NaLiCo2Cl6 (R3)

NaLiCo2Cl6 was derived from NaMnCl3 (R-3) by replacing 50% of the Na by Li in an ordered pattern, then replacing Mn by Co.

We optimised the atoms and lattice with plane-wave r2SCAN in our DFT code, keeping the symmetry. For comparison we relaxed it with PBEsol (our DFT code) and r2SCAN+rVV10 (our DFT code).

Computing times, on virtual CPUs of a shared AMD EPYC server
Method | k-points | One run
r2SCAN (our DFT code) | 5×5×5 | 2.1 min on 1 CPU
PBEsol (our DFT code) | 5×5×5 | 82 s on 1 CPU
r2SCAN+rVV10 (our DFT code) | 5×5×5 | 92 s on 1 CPU
HSE06 (Quantum ESPRESSO) | 3×3×3 | not given
One run is the wall time to compute the 10-atom cell from scratch, at fixed geometry with those k-points, plus any analysis of its bands, orbitals and charges, which differs between methods.

r2SCAN often misses the gap of magnetic compounds like this one. Bulk NaLiCo2Cl6 was computed with parallel spins. At its relaxed geometry under PBEsol, the lower of two antiparallel starts ends within 15 meV per magnetic atom, so the true order is left open.

The crystal is trigonal (R3). Its primitive cell in POSCAR format:
NaLiCo2Cl6
1.0
3.1649 1.8273 5.888
-3.1649 1.8273 5.888
0 -3.6546 5.888
Li Na Cl Co
1 1 6 2
Direct
0.8616 0.8616 0.8616
0.1433 0.1433 0.1433
0.4645 0.6963 0.0698
0.5651 0.2724 0.9284
0.6963 0.0698 0.4645
0.2724 0.9284 0.5651
0.0698 0.4645 0.6963
0.9284 0.5651 0.2724
0.6627 0.6627 0.6627
0.3361 0.3361 0.3361

Property | Method and value
Formation energy (eV/atom) | r2SCAN gives −1.347, PBEsol gives −1.048, r2SCAN+rVV10 gives −1.396
Spin moment per atom (μB) | r2SCAN gives 0.60, PBEsol gives 0.60, r2SCAN+rVV10 gives 0.60
Volume per atom (Å³) | r2SCAN gives 20.43, PBEsol gives 19.68, r2SCAN+rVV10 gives 19.94
Highest TO phonon at Γ (cm⁻¹) | PBEsol gives 404

It has no band gap in r2SCAN. The hybrid HISS in our DFT code has no result, as its electronic state failed the program's own checks. The hybrid HSE06 in our DFT code has no result, as its electronic state failed the program's own checks.

At 0 K, r2SCAN finds a vibration that is very soft or unstable.